Relaxed structures: In2GaAs3

In In2GaAs3, every In atom was replaced by Al or Sb. Each began in the structure of In2GaAs3, and the atoms and the lattice relaxed within its symmetry.

In2GaAs3 (P3m1), relaxed in PBEsol (VASP):
{"group": "P3m1", "cell": {"a": 4.195, "c": 20.778}, "sites": [["As", "1a", 0, 0, 0.3032], ["As", "1a", 0, 0, 0.6131], ["As", "1a", 0, 0, 0.9577], ["As", "1c", "2/3", "1/3", 0.13], ["As", "1c", "2/3", "1/3", 0.4585], ["As", "1c", "2/3", "1/3", 0.7854], ["Ga", "1a", 0, 0, 0.4945], ["Ga", "1c", "2/3", "1/3", 0.3392], ["In", "1a", 0, 0, 0.1759], ["In", "1a", 0, 0, 0.8311], ["In", "1c", "2/3", "1/3", 0.0036], ["In", "1c", "2/3", "1/3", 0.6587]]}

Al2GaAs3 (P3m1), relaxed in PBEsol (VASP):
{"group": "P3m1", "cell": {"a": 4.002, "c": 19.758}, "sites": [["Al", "1a", 0, 0, 0.1669], ["Al", "1a", 0, 0, 0.8334], ["Al", "1c", "2/3", "1/3", 0.0002], ["Al", "1c", "2/3", "1/3", 0.6665], ["As", "1a", 0, 0, 0.2919], ["As", "1a", 0, 0, 0.6248], ["As", "1a", 0, 0, 0.9582], ["As", "1c", "2/3", "1/3", 0.125], ["As", "1c", "2/3", "1/3", 0.4585], ["As", "1c", "2/3", "1/3", 0.7914], ["Ga", "1a", 0, 0, 0.5002], ["Ga", "1c", "2/3", "1/3", 0.3339]]}

Sb2GaAs3 (P3m1), unstable to distortion according to a learned potential, relaxed in PBEsol (VASP):
{"group": "P3m1", "cell": {"a": 3.922, "c": 26.412}, "sites": [["As", "1a", 0, 0, 0.3223], ["As", "1a", 0, 0, 0.5766], ["As", "1a", 0, 0, 0.9663], ["As", "1c", "2/3", "1/3", 0.1495], ["As", "1c", "2/3", "1/3", 0.4499], ["As", "1c", "2/3", "1/3", 0.7678], ["Ga", "1a", 0, 0, 0.4807], ["Ga", "1c", "2/3", "1/3", 0.3541], ["Sb", "1a", 0, 0, 0.2059], ["Sb", "1a", 0, 0, 0.8237], ["Sb", "1c", "2/3", "1/3", 0.0222], ["Sb", "1c", "2/3", "1/3", 0.632]]}

Sb2GaAs3 (P3m1), held on the lattice of In2GaAs3, relaxed in PBEsol (VASP):
{"group": "P3m1", "cell": {"a": 4.195, "c": 20.796}, "sites": [["As", "1a", 0, 0, 0.3239], ["As", "1a", 0, 0, 0.5921], ["As", "1a", 0, 0, 0.958], ["As", "1c", "2/3", "1/3", 0.1453], ["As", "1c", "2/3", "1/3", 0.4587], ["As", "1c", "2/3", "1/3", 0.7724], ["Ga", "1a", 0, 0, 0.4743], ["Ga", "1c", "2/3", "1/3", 0.3428], ["Sb", "1a", 0, 0, 0.1978], ["Sb", "1a", 0, 0, 0.8289], ["Sb", "1c", "2/3", "1/3", 0.0152], ["Sb", "1c", "2/3", "1/3", 0.6417]]}
